Relaxed structures: Sr2TiO4

Hydrostatic pressure was applied to Sr2TiO4. The atoms and the lattice relaxed at each pressure.

Sr2TiO4 (I4/mmm), at 2 GPa, relaxed in PBEsol (GPAW):
{"group": "I4/mmm", "cell": {"a": 3.861, "c": 12.463}, "sites": [["O", "4c", 0, 0.5, 0], ["O", "4e", 0, 0, 0.159], ["Sr", "4e", 0, 0, 0.3546], ["Ti", "2a", 0, 0, 0]]}

Sr2TiO4 (I4/mmm), at 4 GPa, relaxed in PBEsol (GPAW):
{"group": "I4/mmm", "cell": {"a": 3.844, "c": 12.409}, "sites": [["O", "4c", 0, 0.5, 0], ["O", "4e", 0, 0, 0.1595], ["Sr", "4e", 0, 0, 0.3545], ["Ti", "2a", 0, 0, 0]]}

Sr2TiO4 (I4/mmm), at 8 GPa, relaxed in PBEsol (GPAW):
{"group": "I4/mmm", "cell": {"a": 3.813, "c": 12.311}, "sites": [["O", "4c", 0, 0.5, 0], ["O", "4e", 0, 0, 0.1601], ["Sr", "4e", 0, 0, 0.3543], ["Ti", "2a", 0, 0, 0]]}
